Relaxed structures from a DFT study of Ag on Pb's site in PbZrO3 (Pbam)

They can include metastable forms and reference structures, such as a clean host or a free molecule. Learned potentials proposed many of the starting structures, and made any amorphous part.

A periodic cell (1 Ag, 48 O, 15 Pb and 16 Zr atoms, charge -3), relaxed in DD-RSH-CAM:
80
Lattice="-5.9157 0 8.2202 5.9157 0 8.2202 0 11.8259 0" pbc="T T T"
O 0.007 11.82 1.779
O 0.039 2.956 1.877
Zr 1.363 4.423 2.046
Zr -1.407 7.347 2.004
Zr -1.456 1.438 2.096
O 0.025 5.954 2.08
O -0.171 8.953 2.124
Ag 1.761 1.431 4.103
O -1.441 1.569 4.101
O 1.611 4.345 4.1
Pb -1.877 4.354 4.09
Pb 1.816 7.475 4.093
O -1.639 7.653 4.102
Pb -1.116 9.954 4.1
O 1.297 10.138 4.1
O -2.938 5.896 5.791
O 2.994 5.922 5.841
Zr 4.212 1.433 6.013
Zr -1.46 1.44 6.104
O 0.027 5.955 6.127
O -3.173 8.724 6.143
O -0.175 8.957 6.081
Zr 1.512 10.466 6.136
O -2.951 0.013 6.247
Zr 1.363 4.422 6.153
Zr -1.404 7.344 6.198
O 2.711 8.704 6.211
Zr -4.324 10.412 6.151
O 0.039 2.954 6.327
O -2.797 3.067 6.25
O 3.15 3.142 6.26
O 3.164 11.583 6.448
O 0.006 11.823 6.426
Pb -4.9 1.566 7.975
Pb 4.721 10.438 7.988
O 4.556 1.676 8.132
Pb 1.772 7.761 8.119
Pb -1.791 4.034 8.178
Pb 4.127 4.032 8.241
O -4.206 4.515 8.196
O 1.711 4.513 8.226
O -1.749 7.387 8.216
O 4.168 7.382 8.205
O -4.553 10.078 8.208
O 1.361 10.083 8.213
O -1.356 1.679 8.292
Pb -4.144 7.756 8.303
Pb 1.01 1.564 8.439
Pb -1.188 10.438 8.431
O 0.017 0.004 9.962
O -2.757 11.586 9.969
O 2.964 0.015 10.179
O -2.766 3.141 10.162
O 3.124 3.072 10.181
Zr 1.419 4.523 10.233
O -3.206 8.701 10.214
O 0.203 2.837 10.281
Zr -1.436 7.333 10.251
O 2.748 8.728 10.275
O -0.257 9.053 10.285
Zr 1.592 10.411 10.271
Zr -4.405 10.466 10.283
Zr -1.706 1.429 10.407
O 0.021 5.955 10.367
O -2.921 5.922 10.58
O 2.978 5.896 10.631
O -0.966 1.397 12.321
Pb 1.247 1.806 12.308
O 1.657 4.148 12.32
Pb -1.978 4.5 12.319
Pb 1.911 7.425 12.331
O -1.644 7.697 12.321
Pb -1.118 10.029 12.321
O 1.247 10.341 12.321
O 0.023 5.956 14.272
O 0.198 2.838 14.367
Zr 1.419 4.519 14.406
Zr -1.438 7.33 14.39
O -0.26 9.054 14.355
O 0.017 0.002 14.683

A periodic cell (1 Ag, 48 O, 15 Pb and 16 Zr atoms, charge -2, net moment 1 μB), relaxed in DD-RSH-CAM:
80
Lattice="-5.9157 0 8.2202 5.9157 0 8.2202 0 11.8259 0" pbc="T T T"
O -0.018 11.806 1.702
O 0.078 2.927 1.877
Zr 1.39 4.418 2.04
Zr -1.396 7.326 2.017
Zr -1.468 1.431 2.089
O 0.042 5.948 2.097
O -0.214 8.993 2.075
O -1.412 1.569 4.099
Ag 1.431 1.614 4.096
Pb -1.867 4.29 4.098
O 1.618 4.317 4.1
Pb 1.843 7.297 4.104
O -1.634 7.666 4.101
Pb -1.136 9.97 4.106
O 1.242 10.273 4.1
O -2.947 5.921 5.796
O 2.983 5.932 5.8
Zr -1.468 1.426 6.111
Zr 4.285 1.42 6.097
O 0.043 5.947 6.107
O -0.212 8.99 6.113
Zr -4.347 10.411 6.137
Zr 1.524 10.405 6.139
O -2.966 0.022 6.24
O -2.76 3.091 6.23
O 3.164 3.125 6.212
Zr 1.388 4.412 6.161
Zr -1.388 7.329 6.19
O -3.173 8.742 6.164
O 2.724 8.722 6.242
O 0.074 2.928 6.323
O 3.035 11.712 6.303
O -0.018 11.811 6.487
Pb -4.864 1.539 8.062
O 4.557 1.704 8.157
Pb -1.772 4.059 8.165
O -4.173 4.5 8.198
O 1.748 4.501 8.222
O -1.731 7.371 8.212
O 4.187 7.361 8.208
Pb 1.812 7.737 8.182
O -4.611 10.077 8.197
O 1.297 10.082 8.223
Pb 4.815 10.393 8.155
O -1.356 1.7 8.262
Pb 4.142 4.053 8.252
Pb -4.106 7.736 8.252
Pb -1.102 10.39 8.307
Pb 1.06 1.534 8.359
O -0.001 0.018 9.942
O -2.874 11.711 10.115
O 2.954 0.02 10.173
O -2.752 3.124 10.201
O 3.158 3.09 10.196
Zr 1.424 4.511 10.235
O -3.193 8.724 10.178
O 2.755 8.751 10.232
Zr -1.631 1.427 10.328
O 0.225 2.825 10.266
Zr -1.416 7.339 10.256
O -0.238 9.035 10.303
Zr -4.387 10.408 10.289
Zr 1.577 10.406 10.287
O 0.016 5.936 10.353
O -2.936 5.935 10.615
O 2.972 5.914 10.618
O -1.109 1.442 12.321
Pb 1.182 1.812 12.322
O 1.66 4.148 12.319
Pb -1.934 4.433 12.324
O -1.651 7.697 12.319
Pb -1.144 10.019 12.328
O 1.223 10.391 12.319
Pb 1.915 7.372 12.356
O 0.021 5.939 14.277
O -0.231 9.026 14.325
O 0.223 2.829 14.373
Zr 1.425 4.504 14.406
Zr -1.416 7.342 14.387
O -0.001 0.017 14.695

A periodic cell (48 O, 16 Pb and 16 Zr atoms), relaxed in DD-RSH-CAM:
80
Lattice="-5.9157 0 8.2202 5.9157 0 8.2202 0 11.8259 0" pbc="T T T"
O -0.01 11.82 1.757
Zr 1.41 4.491 2.028
Zr -1.409 7.339 2.033
O 0.196 2.853 2.126
O 0.007 5.924 2.118
O -0.21 8.996 2.09
O -1.257 1.491 4.11
Pb 1.135 1.849 4.104
O 1.664 4.175 4.108
Pb -1.861 4.362 4.113
Pb 1.869 7.432 4.114
O -1.647 7.67 4.11
Pb -1.142 9.993 4.101
O 1.229 10.324 4.109
O -2.959 5.92 5.818
O 2.965 5.924 5.816
Zr 4.35 1.439 6.137
O 0.192 2.855 6.093
O 0.009 5.924 6.096
O -0.214 8.999 6.136
Zr -4.363 10.396 6.139
Zr 1.536 10.419 6.144
Zr -1.524 1.416 6.151
O -2.735 3.103 6.211
O 3.17 3.096 6.209
Zr 1.416 4.488 6.187
Zr -1.407 7.337 6.184
O -3.175 8.744 6.197
O 2.732 8.735 6.204
O 2.98 11.813 6.214
O -2.989 0.031 6.256
O -0.01 11.821 6.472
Pb -4.821 1.494 8.086
O -1.311 1.756 8.226
O 4.607 1.751 8.215
Pb -1.798 4.084 8.202
Pb 4.115 4.08 8.236
O -4.174 4.459 8.218
O 1.737 4.463 8.222
O -1.736 7.381 8.22
O 4.18 7.386 8.217
Pb -4.107 7.744 8.24
Pb 1.809 7.746 8.197
O -4.607 10.086 8.219
O 1.312 10.087 8.218
Pb -1.078 10.319 8.23
Pb 4.835 10.319 8.181
Pb 1.096 1.495 8.352
O 0.002 0.018 9.922
O 2.919 0.035 10.189
O -2.736 3.104 10.242
O 3.18 3.102 10.226
O -3.18 8.733 10.231
O 2.745 8.748 10.242
O -2.944 11.819 10.226
Zr -1.566 1.432 10.299
Zr 4.39 1.412 10.287
O 0.248 2.808 10.283
Zr 1.424 4.509 10.252
Zr -1.415 7.342 10.256
O -0.228 9.024 10.294
Zr -4.382 10.417 10.291
Zr 1.548 10.394 10.299
O -0.003 5.915 10.357
O -2.95 5.92 10.627
O 2.953 5.924 10.619
O -1.207 1.49 12.329
Pb 1.165 1.825 12.322
O 1.643 4.153 12.33
Pb -1.882 4.443 12.303
Pb 1.883 7.391 12.333
O -1.637 7.686 12.33
Pb -1.163 10.01 12.334
O 1.214 10.367 12.33
O 0.008 5.921 14.307
O 0.246 2.807 14.382
Zr 1.423 4.504 14.405
Zr -1.415 7.332 14.401
O -0.236 9.03 14.365
O 0.002 0.015 14.739
